Relaxed structures: Ba2ZrTiO6

Hydrostatic pressure was applied to Ba2ZrTiO6. The atoms and the lattice relaxed at each pressure.

Ba2ZrTiO6 (P4/mmm), at 4 GPa, relaxed in PBEsol (VASP):
{"group": "P4/mmm", "cell": {"a": 4.074, "c": 8.081}, "sites": [["Ba", "2h", 0.5, 0.5, 0.2401], ["O", "2e", 0, 0.5, 0.5], ["O", "2f", 0, 0.5, 0], ["O", "2g", 0, 0, 0.2386], ["Ti", "1a", 0, 0, 0], ["Zr", "1b", 0, 0, 0.5]]}

Ba2ZrTiO6 (P4/mmm), at 8 GPa, relaxed in PBEsol (VASP):
{"group": "P4/mmm", "cell": {"a": 4.046, "c": 8.026}, "sites": [["Ba", "2h", 0.5, 0.5, 0.2405], ["O", "2e", 0, 0.5, 0.5], ["O", "2f", 0, 0.5, 0], ["O", "2g", 0, 0, 0.2387], ["Ti", "1a", 0, 0, 0], ["Zr", "1b", 0, 0, 0.5]]}

Ba2ZrTiO6 (P4/mmm), at 16 GPa, relaxed in PBEsol (VASP):
{"group": "P4/mmm", "cell": {"a": 3.997, "c": 7.931}, "sites": [["Ba", "2h", 0.5, 0.5, 0.2411], ["O", "2e", 0, 0.5, 0.5], ["O", "2f", 0, 0.5, 0], ["O", "2g", 0, 0, 0.239], ["Ti", "1a", 0, 0, 0], ["Zr", "1b", 0, 0, 0.5]]}
